Relaxed structures: CaRhO

Superlattices of CaRhO and SrRhO were built with (001) interfaces. Each has n planes of Ca and then n of Sr, and n was varied. Indices refer to the conventional cell of the ordered crystal (P42/mmc). Each stands free: its atoms and lattice relaxed, so the two kinds of layer share one in-plane lattice. The two pure crystals are given unstrained, in the same structure.

SrCaRh2O2 (P-4m2), 1 + 1 superlattice, relaxed in PBEsol (VASP):
{"group": "P-4m2", "cell": {"a": 3.826, "c": 6.747}, "sites": [["Ca", "1d", 0, 0, 0.5], ["O", "2g", 0, 0.5, 0.7321], ["Rh", "2f", 0.5, 0.5, 0.2759], ["Sr", "1a", 0, 0, 0]]}

SrCaRh2O2 (Pmmm), 2 + 2 superlattice, relaxed in PBEsol (VASP):
{"group": "Pmmm", "cell": {"a": 3.833, "b": 3.86, "c": 13.229}, "sites": [["Ca", "2q", 0, 0, 0.1179], ["O", "1e", 0, 0.5, 0], ["O", "1g", 0, 0.5, 0.5], ["O", "2s", 0.5, 0, 0.2345], ["Rh", "1f", 0.5, 0.5, 0], ["Rh", "1h", 0.5, 0.5, 0.5], ["Rh", "2t", 0.5, 0.5, 0.2179], ["Sr", "2q", 0, 0, 0.3664]]}

SrRhO (P42/mmc), relaxed in PBEsol (VASP):
{"group": "P4_2/mmc", "cell": {"a": 3.819, "c": 7.266}, "sites": [["O", "2c", 0, 0.5, 0], ["Rh", "2b", 0.5, 0.5, 0], ["Sr", "2e", 0, 0, 0.25]]}
